Relaxed structures: BAlSb2

The amount of Zn in BAlSb2 was varied, by putting it in place of one B atom in cells of 32 and 16 atoms. In each cell the atoms and the lattice relaxed.

Zn substituting for B in BAlSb2 (P-4m2), 12.5% Zn, relaxed in PBE (VASP):
{"group": "I-42m", "cell": {"a": 11.51, "c": 11.892}, "sites": [["Al", "16j", 0.0011, 0.2532, 0.2498], ["B", "2b", 0, 0, 0.5], ["B", "4c", 0, 0.5, 0], ["B", "8i", 0.2419, 0.2419, 0.5029], ["Sb", "8i", 0.1202, 0.1202, 0.6091], ["Sb", "8i", 0.1406, 0.1406, 0.1137], ["Sb", "16j", 0.1237, 0.3749, 0.3955], ["Zn", "2a", 0, 0, 0]]}

Zn substituting for B in BAlSb2 (P-4m2), 25% Zn, relaxed in PBE (VASP):
{"group": "I-4m2", "cell": {"a": 8.262, "c": 11.881}, "sites": [["Al", "8g", 0.247, 0.247, 0], ["B", "2d", 0, 0.5, 0.75], ["B", "4e", 0, 0, 0.2496], ["Sb", "8i", 0, 0.2304, 0.1395], ["Sb", "8i", 0, 0.2512, 0.6419], ["Zn", "2c", 0, 0.5, 0.25]]}
